Relaxed structures from a DFT study of interstitial Si in Al2O3 (R-3c)

They can include metastable forms and reference structures, such as a clean host or a free molecule. Learned potentials proposed many of the starting structures, and made any amorphous part.

A periodic cell (Al32O48Si, charge -4), relaxed in DD-RSH-CAM:
81
Lattice="-4.7595 -8.2436 0 -9.5189 0 0 -4.7595 -2.7479 -8.6638" pbc="T T T"
Al -14.272 -8.262 -8.356
Al -9.53 -8.287 -8.372
Al -11.874 -4.141 -8.363
Al -7.043 -3.849 -8.299
O -11.578 -10.324 -8.157
O -15.982 -8.408 -7.575
O -8.779 -6.763 -7.613
O -6.153 -5.708 -7.624
O -8.601 -9.673 -7.512
O -11.061 -8.169 -7.475
O -13.472 -6.787 -7.534
O -10.923 -5.475 -7.546
O -13.481 -4.284 -7.522
O -8.759 -4.177 -7.517
O -11.178 -2.651 -7.542
O -13.615 -9.494 -7.328
Al -7.156 -6.93 -6.758
Al -11.843 -6.856 -6.668
O -6.278 -3.556 -6.699
Al -9.577 -2.704 -6.651
Al -11.9 -9.557 -6.556
Al -4.643 -2.91 -6.419
Al -14.236 -5.7 -6.319
Al -9.582 -5.519 -6.261
Al -16.647 -9.615 -6.216
O -15.247 -7.149 -5.475
O -7.98 -5.724 -5.513
O -10.261 -9.729 -5.424
O -7.901 -8.166 -5.399
O -12.589 -8.14 -5.385
O -10.395 -6.891 -5.37
O -12.437 -5.656 -5.388
O -10.228 -4.042 -5.36
O -12.661 -2.742 -5.379
O -8.179 -2.658 -5.39
O -15.07 -9.782 -5.295
Al -7.222 -4.108 -5.338
Al -14.237 -8.32 -4.558
Al -9.528 -8.282 -4.594
Si -5.353 -4.735 -4.461
Al -11.869 -4.109 -4.463
Al -11.85 -6.885 -4.082
Al -7.15 -6.863 -4.081
Al -9.456 -2.773 -4.017
Al -4.869 -2.681 -3.81
O -8.88 -6.991 -3.29
O -4.031 -1.24 -3.263
O -10.981 -8.26 -3.203
O -6.163 -8.289 -3.215
O -13.434 -7.076 -3.208
O -11.126 -5.399 -3.204
O -8.634 -4.119 -3.151
O -8.763 -1.275 -3.178
O -11.027 -2.812 -3.133
O -3.539 -3.926 -3.013
O -6.4 -2.694 -2.936
O -6.767 -5.901 -2.623
Al -9.514 -5.487 -2.368
Al -4.629 -5.474 -2.39
Al -2.374 -1.384 -2.384
Al -7.163 -1.319 -2.284
Al -9.57 -8.226 -1.959
Al -7.141 -4.11 -2.035
Al -14.213 -8.254 -1.923
Al -11.816 -4.061 -1.784
O -7.915 -8.336 -1.344
O -10.271 -6.774 -1.062
O -5.224 -6.75 -1.087
O -5.455 -4.236 -1.068
O -12.591 -8.368 -1.026
Al -7.046 -6.785 -1.021
O -12.737 -5.474 -1.021
O -10.23 -4.233 -1.012
O -7.879 -2.622 -0.99
O -3.051 -2.546 -0.997
O -10.406 -1.304 -0.975
O -5.637 -1.322 -0.972
O -8.196 -5.43 -0.948
Al -11.899 -6.88 -0.178
Al -9.514 -2.74 -0.19
Al -4.697 -2.739 -0.22

A periodic cell (Al32O48Si, charge +4), relaxed in DD-RSH-CAM:
81
Lattice="-4.7595 -8.2436 0 -9.5189 0 0 -4.7595 -2.7479 -8.6638" pbc="T T T"
Al -16.658 -9.619 -8.509
Al -9.581 -8.255 -8.374
Al -14.256 -8.186 -8.374
Al -11.859 -4.172 -8.374
Al -7.14 -4.123 -8.392
O -13.402 -9.629 -7.619
O -11.212 -8.376 -7.62
O -8.759 -6.792 -7.619
O -13.546 -6.712 -7.62
O -10.939 -5.523 -7.62
O -6.2 -5.497 -7.579
O -13.536 -4.189 -7.619
O -8.799 -4.249 -7.578
O -6.42 -2.621 -7.579
O -8.62 -9.577 -7.505
O -15.882 -8.357 -7.505
O -11.195 -2.678 -7.505
Al -11.899 -6.871 -6.924
Al -7.13 -6.851 -6.727
Al -9.505 -2.768 -6.727
Al -4.782 -2.752 -6.727
Al -11.908 -9.64 -6.268
Al -14.293 -5.479 -6.268
Al -9.497 -5.495 -6.268
Al -16.659 -9.619 -6.071
O -12.676 -8.133 -5.49
O -10.418 -6.914 -5.49
O -12.603 -5.569 -5.49
O -15.011 -9.778 -5.375
O -10.279 -9.699 -5.376
O -7.827 -8.114 -5.375
O -15.156 -6.861 -5.376
O -7.859 -5.626 -5.416
O -10.262 -4.057 -5.375
O -5.481 -3.998 -5.417
O -12.859 -2.724 -5.375
O -8.079 -2.749 -5.416
Al -14.302 -8.304 -4.621
Al -9.457 -8.236 -4.621
Al -11.938 -4.075 -4.62
Al -7.14 -4.124 -4.603
Al -11.899 -6.872 -4.487
Al -7.128 -6.855 -4.085
Al -9.512 -2.767 -4.085
Al -4.779 -2.747 -4.086
O -6.175 -8.222 -3.244
O -11.171 -8.113 -3.175
O -8.821 -7.006 -3.233
O -13.339 -6.88 -3.175
O -11.187 -5.619 -3.175
O -6.428 -5.377 -3.247
O -8.582 -4.112 -3.246
O -3.801 -4.138 -3.234
O -11.172 -2.909 -3.244
O -6.408 -2.878 -3.246
O -8.796 -1.224 -3.234
O -4.073 -1.237 -3.244
Al -9.427 -5.47 -2.425
Al -4.829 -5.432 -2.426
Al -7.162 -1.468 -2.426
Al -2.38 -1.376 -2.404
Si -11.899 -6.871 -2.165
Al -14.371 -8.273 -1.905
Al -9.45 -8.311 -1.905
Al -7.14 -4.123 -1.927
Al -11.877 -4.031 -1.905
O -12.612 -8.124 -1.156
O -10.459 -6.863 -1.156
O -12.628 -5.629 -1.156
O -7.851 -8.366 -1.084
O -5.459 -6.736 -1.098
O -8.104 -5.52 -1.087
O -10.242 -4.275 -1.097
O -5.447 -4.262 -1.087
O -7.867 -2.59 -1.087
O -3.112 -2.621 -1.085
O -10.457 -1.387 -1.085
O -5.719 -1.361 -1.097
Al -7.152 -6.887 -0.246
Al -4.74 -2.752 -0.246
Al -9.527 -2.731 -0.246

A periodic cell (Al32O48Si, charge -3, atomic moments summing to 0.6 μB), relaxed in r2SCAN:
81
Lattice="-4.7595 -8.2436 0 -9.5189 0 0 -4.7595 -2.7479 -8.6638" pbc="T T T"
Al -14.254 -8.235 -8.405
Al -9.51 -8.238 -8.386
Al -7.151 -4.083 -8.392
Al -12.019 -4.023 -8.108
O -13.811 -4.403 -7.837
O -10.973 -2.476 -7.707
O -13.296 -9.604 -7.596
O -8.573 -9.604 -7.569
O -11.143 -8.356 -7.551
O -15.927 -8.27 -7.588
O -8.815 -6.737 -7.577
O -6.313 -5.527 -7.625
O -8.792 -4.225 -7.596
O -13.53 -6.854 -7.52
O -11.011 -5.496 -7.528
O -6.389 -2.619 -7.523
Al -11.91 -6.926 -6.706
Al -7.156 -6.815 -6.732
Al -9.439 -2.725 -6.725
Al -4.664 -2.778 -6.625
Al -16.521 -9.458 -6.356
Al -14.299 -5.521 -6.39
O -12.517 -3.561 -6.368
Al -9.465 -5.539 -6.28
Al -11.869 -9.635 -6.226
O -14.758 -9.622 -5.527
O -10.072 -4.07 -5.465
O -10.285 -9.696 -5.387
O -12.575 -8.173 -5.36
O -7.916 -7.941 -5.449
O -10.433 -6.861 -5.387
O -15.196 -6.847 -5.416
O -12.694 -5.795 -5.388
O -7.837 -5.55 -5.43
O -5.485 -4.052 -5.409
O -8.011 -2.754 -5.415
Al -11.767 -4.366 -4.92
Al -14.246 -8.207 -4.559
Al -7.158 -4.101 -4.567
Si -12.292 -2.299 -4.561
Al -9.518 -8.27 -4.528
Al -7.162 -6.834 -4.104
Al -11.922 -6.909 -4.049
Al -9.641 -2.741 -4.031
Al -4.818 -2.854 -3.921
O -8.812 -6.934 -3.252
O -11.195 -5.373 -3.289
O -8.608 -4.151 -3.272
O -11.062 -8.212 -3.168
O -6.217 -8.152 -3.228
O -13.562 -6.971 -3.199
O -6.44 -5.381 -3.224
O -6.469 -2.864 -3.212
O -8.8 -1.217 -3.22
O -4.237 -1.139 -3.065
O -4.004 -4.18 -2.986
O -10.738 -2.82 -2.603
Al -9.549 -5.487 -2.406
Al -2.399 -1.329 -2.367
Al -4.833 -5.539 -2.324
Al -7.184 -1.379 -2.299
Al -11.953 -4.098 -1.983
Al -14.294 -8.214 -1.912
Al -7.183 -4.132 -1.917
Al -9.59 -8.223 -1.84
O -7.956 -2.683 -1.162
O -10.269 -6.732 -1.108
O -8.056 -5.514 -1.076
O -3.166 -2.604 -1.056
O -12.675 -8.347 -1.011
O -7.923 -8.301 -1.034
O -5.502 -6.737 -1.048
O -12.827 -5.5 -1.029
O -10.264 -4.365 -0.997
O -5.578 -4.237 -0.986
O -5.766 -1.372 -1.019
O -10.54 -1.165 -1.008
Al -9.661 -2.71 -0.532
Al -11.891 -6.856 -0.258
Al -7.136 -6.863 -0.2
Al -4.823 -2.718 -0.237
